Relaxed structures: TaNbCo4

Biaxial strain was applied to TaNbCo4 in the (0001) plane. Positive strain is tensile. The atoms and the rest of the lattice relaxed, so that the only stress is the imposed one.

TaNbCo4 (P-6m2), spin-polarized, relaxed in PBEsol (VASP):
{"group": "P-6m2", "cell": {"a": 4.697, "c": 7.654}, "sites": [["Co", "2i", "2/3", "1/3", 0.2498], ["Co", "3j", 0.0027, 0.5013, 0], ["Co", "3k", 0.3314, 0.1657, 0.5], ["Nb", "2g", 0, 0, 0.184], ["Ta", "2h", "1/3", "2/3", 0.3151]]}

TaNbCo4 (P-6m2), -1% biaxial strain in the (0001) plane, spin-polarized, relaxed in PBEsol (VASP):
{"group": "P-6m2", "cell": {"a": 4.65, "c": 7.714}, "sites": [["Co", "2i", "2/3", "1/3", 0.2498], ["Co", "3j", 0.0021, 0.5011, 0], ["Co", "3k", 0.332, 0.166, 0.5], ["Nb", "2g", 0, 0, 0.1833], ["Ta", "2h", "1/3", "2/3", 0.3163]]}

TaNbCo4 (P-6m2), +1% biaxial strain in the (0001) plane, spin-polarized, relaxed in PBEsol (VASP):
{"group": "P-6m2", "cell": {"a": 4.744, "c": 7.592}, "sites": [["Co", "2i", "2/3", "1/3", 0.2499], ["Co", "3j", 0.0041, 0.502, 0], ["Co", "3k", 0.33, 0.165, 0.5], ["Nb", "2g", 0, 0, 0.1851], ["Ta", "2h", "1/3", "2/3", 0.3137]]}

TaNbCo4 (P-6m2), +2% biaxial strain in the (0001) plane, spin-polarized, relaxed in PBEsol (VASP):
{"group": "P-6m2", "cell": {"a": 4.791, "c": 7.536}, "sites": [["Co", "2i", "2/3", "1/3", 0.25], ["Co", "3j", 0.0053, 0.5026, 0], ["Co", "3k", 0.3288, 0.1644, 0.5], ["Nb", "2g", 0, 0, 0.186], ["Ta", "2h", "1/3", "2/3", 0.3126]]}

TaNbCo4 (P-6m2), +2% biaxial strain in the (0001) plane, other dimensions held, spin-polarized, relaxed in PBEsol (VASP):
{"group": "P-6m2", "cell": {"a": 4.791, "c": 7.654}, "sites": [["Co", "2i", "2/3", "1/3", 0.2499], ["Co", "3j", 0.0045, 0.5023, 0], ["Co", "3k", 0.3297, 0.1648, 0.5], ["Nb", "2g", 0, 0, 0.1857], ["Ta", "2h", "1/3", "2/3", 0.3132]]}
